Relaxed structures: BiI

In BiI, one I atom in 16 (site 4 of 4) was replaced by S, Br or Te. All runs used one cell of 32 atoms, in which the atoms and the lattice relaxed.

BiI (P-1), relaxed in PBE+D3(BJ):
{"group": "P-1", "cell": {"a": 4.387, "b": 7.493, "c": 19.913, "alpha": 92.43, "beta": 90.12, "gamma": 106.99}, "sites": [["Bi", "2i", 0.0023, 0.0033, 0.8967], ["Bi", "2i", 0.0515, 0.102, 0.2545], ["Bi", "2i", 0.2532, 0.509, 0.6065], ["Bi", "2i", 0.304, 0.6083, 0.7581], ["I", "2i", 0.1095, 0.2146, 0.4405], ["I", "2i", 0.3585, 0.7177, 0.1484], ["I", "2i", 0.3639, 0.7251, 0.9428], ["I", "2i", 0.3927, 0.7834, 0.3646]]}

S substituting for I (site 4 of 4) in BiI (P-1), 1 in 16, relaxed in PBE+D3(BJ):
32
Lattice="7.0497 2.1813 -0.0082 -0.0023 8.7332 -0.0303 -1.0216 -4.4347 19.8349" pbc="T T T"
I 1.92 2.118 1.088
I 2 6.58 1.082
Bi 6.86 6.735 2.037
Bi 6.804 1.967 2.084
I 4.96 4.383 2.937
S 5.311 8.687 2.883
Bi 2.574 2.129 4.525
Bi 2.64 6.599 4.657
Bi 0.597 4.385 5.015
Bi 0.507 -0.027 5.068
I 5.218 4.366 7.142
I 5.202 8.741 7.062
Bi 3.085 2.185 7.614
Bi 3.113 6.557 7.707
I 1.117 4.373 8.739
I 1.122 0.016 8.764
I 4.876 2.106 11.024
I 4.896 6.467 11.047
Bi 2.889 4.292 12.046
Bi 2.894 -0.072 12.053
I 0.772 -2.252 12.631
I 0.773 2.108 12.631
Bi 5.526 6.485 14.845
Bi 5.527 2.119 14.856
Bi 3.441 -0.065 15.076
Bi 3.439 4.301 15.067
I 1.067 -2.24 16.898
I 1.064 2.126 16.915
Bi 6.103 2.115 17.886
Bi 6.114 6.504 17.871
I 4.042 -0.056 18.732
I 4.06 4.312 18.743

S substituting for I (site 4 of 4) in BiI (P-1), 1 in 16, relaxed in r2SCAN+D3(BJ):
32
Lattice="7.2254 2.1795 -0.0352 -0.0007 8.7207 -0.0265 -1.1264 -4.4185 20.206" pbc="T T T"
I 1.941 2.124 1.158
I 1.987 6.561 1.151
Bi 6.997 1.97 2.133
Bi 7.034 6.724 2.099
I 5.109 4.375 2.948
S 5.504 8.685 2.886
Bi 2.564 2.138 4.677
Bi 2.623 6.571 4.812
Bi 0.508 -0.028 5.136
Bi 0.574 4.376 5.095
I 5.217 8.728 7.21
I 5.229 4.358 7.279
Bi 3.096 2.181 7.752
Bi 3.122 6.548 7.848
I 1.128 0.014 8.887
I 1.128 4.366 8.867
I 4.958 2.114 11.256
I 4.974 6.472 11.27
Bi 2.967 -0.061 12.269
Bi 2.964 4.296 12.261
I 0.843 -2.239 12.844
I 0.844 2.117 12.843
Bi 5.581 2.127 15.116
Bi 5.58 6.486 15.105
Bi 3.502 -0.053 15.284
Bi 3.501 4.306 15.276
I 0.978 -2.227 17.245
I 0.978 2.135 17.262
Bi 6.164 2.124 18.128
Bi 6.173 6.506 18.114
I 4.118 -0.043 19.008
I 4.137 4.317 19.021

Br substituting for I (site 4 of 4) in BiI (P-1), 1 in 16, relaxed in PBE+D3(BJ):
32
Lattice="7.1404 2.1883 0.0363 0.0004 8.7521 -0.0167 -0.9211 -4.4139 19.8763" pbc="T T T"
I 1.851 2.159 1.15
I 1.926 6.572 1.129
Bi 6.975 2.144 2.107
Bi 7.004 6.588 2.088
Br 5.147 8.729 2.931
I 4.97 4.38 2.983
Bi 2.599 2.155 4.788
Bi 2.615 6.59 4.787
Bi 0.544 4.38 5.043
Bi 0.489 -0.011 5.068
I 5.288 4.378 7.248
I 5.284 8.75 7.196
Bi 3.165 2.186 7.809
Bi 3.165 6.568 7.808
I 1.141 0.006 8.767
I 1.145 4.379 8.754
I 5.096 2.147 11.135
I 5.098 6.523 11.13
Bi 3.071 -0.038 12.074
Bi 3.07 4.338 12.069
I 0.945 -2.225 12.646
I 0.945 2.151 12.636
Bi 5.716 6.53 14.848
Bi 5.715 2.155 14.857
Bi 3.625 -0.033 15.093
Bi 3.625 4.343 15.088
I 1.213 -2.218 16.945
I 1.211 2.158 16.93
Bi 6.309 2.16 17.869
Bi 6.309 6.534 17.861
I 4.266 -0.027 18.776
I 4.272 4.348 18.795

Br substituting for I (site 4 of 4) in BiI (P-1), 1 in 16, relaxed in r2SCAN+D3(BJ):
32
Lattice="7.3039 2.1851 -0.0012 -0.0005 8.7425 -0.018 -1.0473 -4.4112 20.2357" pbc="T T T"
I 1.878 2.157 1.21
I 1.947 6.561 1.193
Bi 7.176 2.143 2.142
Bi -0.107 4.391 2.124
Br 5.352 8.72 2.933
I 5.151 4.372 2.976
Bi 2.607 2.16 4.918
Bi 2.623 6.576 4.915
Bi 0.511 -0.012 5.131
Bi 0.553 4.376 5.107
I 5.268 8.744 7.319
I 5.27 4.373 7.367
Bi 3.148 2.185 7.933
Bi 3.149 6.563 7.93
I 1.121 0.006 8.879
I 1.125 4.376 8.866
I 5.152 2.141 11.344
I 5.154 6.511 11.338
Bi 3.123 -0.043 12.271
Bi 3.121 4.329 12.265
I 0.997 -2.227 12.845
I 0.997 2.144 12.835
Bi 5.726 2.15 15.112
Bi 5.726 6.519 15.103
Bi 3.644 -0.036 15.285
Bi 3.643 4.335 15.28
I 1.069 -2.217 17.274
I 1.068 2.155 17.262
Bi 6.317 2.156 18.113
Bi 6.316 6.526 18.104
I 4.285 -0.029 19.033
I 4.292 4.342 19.056

Te substituting for I (site 4 of 4) in BiI (P-1), 1 in 16, spin-polarized, relaxed in PBE+D3(BJ):
32
Lattice="7.0887 2.1986 0.0049 0.0065 8.7731 -0.027 -0.9963 -4.4481 19.86" pbc="T T T"
I 2.008 2.151 1.11
I 1.957 6.578 1.116
Bi 6.933 6.652 2.04
Bi 6.908 2.105 2.067
I 4.964 4.389 2.946
Te 4.969 8.759 2.868
Bi 2.53 2.164 4.668
Bi 2.586 6.599 4.731
Bi 0.495 4.418 5.035
Bi 0.46 -0.036 5.069
I 5.236 4.39 7.199
I 5.235 8.773 7.17
Bi 3.109 2.195 7.716
Bi 3.125 6.583 7.764
I 1.115 4.391 8.731
I 1.117 0.014 8.757
I 4.987 2.125 11.089
I 4.998 6.514 11.085
Bi 2.983 4.324 12.042
Bi 2.979 -0.059 12.065
I 0.86 -2.251 12.631
I 0.865 2.134 12.633
Bi 5.62 2.143 14.849
Bi 5.623 6.528 14.84
Bi 3.534 -0.049 15.084
Bi 3.534 4.336 15.061
I 1.136 -2.242 16.915
I 1.144 2.144 16.931
Bi -0.881 -0.053 17.865
Bi -0.87 4.346 17.854
I 4.161 4.348 18.719
I 4.161 -0.038 18.754

Te substituting for I (site 4 of 4) in BiI (P-1), 1 in 16, spin-polarized, relaxed in r2SCAN+D3(BJ):
32
Lattice="7.2812 2.195 -0.0226 0.0054 8.7635 -0.0224 -1.1038 -4.4315 20.1982" pbc="T T T"
I 2.069 2.15 1.173
I 2 6.57 1.184
Bi -0.11 -0.079 2.124
Bi -0.1 4.444 2.108
Te 5.245 8.752 2.9
I 5.188 4.385 2.951
Bi 2.531 2.18 4.818
Bi 2.596 6.58 4.883
Bi 0.48 -0.039 5.133
Bi 0.495 4.42 5.114
I 5.222 4.384 7.331
I 5.216 8.773 7.284
Bi 3.087 2.199 7.858
Bi 3.112 6.579 7.902
I 1.086 4.394 8.841
I 1.086 0.013 8.857
I 5.081 2.133 11.3
I 5.089 6.517 11.296
Bi 3.064 4.329 12.234
Bi 3.06 -0.05 12.25
I 0.938 -2.241 12.812
I 0.942 2.141 12.81
Bi 5.666 2.148 15.085
Bi 5.669 6.528 15.076
Bi 3.588 4.339 15.248
Bi 3.588 -0.042 15.264
I 1.017 -2.233 17.225
I 1.026 2.15 17.238
Bi 6.264 2.15 18.089
Bi 6.272 6.543 18.078
I 4.231 -0.032 18.999
I 4.229 4.348 18.986
